TaNbMoWAs8 (Cm)

TaNbMoWAs8 was derived from TaNbW2As8 (Cm; itself made from TaAs2 by substitution) by replacing 50% of the W by Mo in an ordered pattern.

We optimised the atoms and lattice with plane-wave r2SCAN in VASP, keeping the symmetry. For comparison we relaxed it with PBEsol (VASP) and the machine-learned potential PET-OMAD-S.

Computing times, on virtual CPUs of a shared server
Method | k-points | One run
r2SCAN (VASP) | 9×9×3 | not given
r2SCAN (GPAW) | 9×9×3 | 7.6 min on 8 CPUs
PBEsol (VASP) | 9×9×3 | not given
SCAN (VASP) | 9×9×3 | not given
PET-OMAD-S | n/a | under 1 s on 1 CPU
One run is the wall time to compute the 12-atom cell from scratch, at fixed geometry with those k-points, plus any analysis of its bands, orbitals and charges, which differs between methods.

The density of states is a broadened average over interpolated bands, and can be 20% or more from the value at the Fermi level itself.

Property | Method and value
Formation energy (eV/atom) | r2SCAN gives −0.374, PBEsol gives −0.383, PET-OMAD-S gives −0.386
Volume per atom (Å³) | r2SCAN gives 17.57, PBEsol gives 17.18, PET-OMAD-S gives 17.18
Bulk modulus (GPa) | PET-OMAD-S gives 139
Density of states within 0.4 eV of E_F (states/eV per atom) | r2SCAN gives 0.31, PBEsol gives 0.33

It has no band gap in r2SCAN.

At 0 K, PET-OMAD-S finds no imaginary vibration in a supercell of 24 atoms.

The crystal is monoclinic (Cm). Its primitive cell in POSCAR format:
TaNbMoWAs8
1.0
0 -3.3813 0
0.8068 1.6906 6.7592
-9.224 0 0.0218
As Nb Ta Mo W
8 1 1 1 1
Direct
0.2662 0.5323 0.1199
0.2362 0.4724 0.377
0.4448 0.8896 0.8555
0.0521 0.1041 0.6522
0.7645 0.529 0.6235
0.7344 0.4687 0.8803
0.9479 0.8958 0.3476
0.5536 0.1073 0.144
0.5987 0.1974 0.4413
0.4013 0.8025 0.5587
0.1004 0.2008 0.9466
0.9 0.7999 0.0533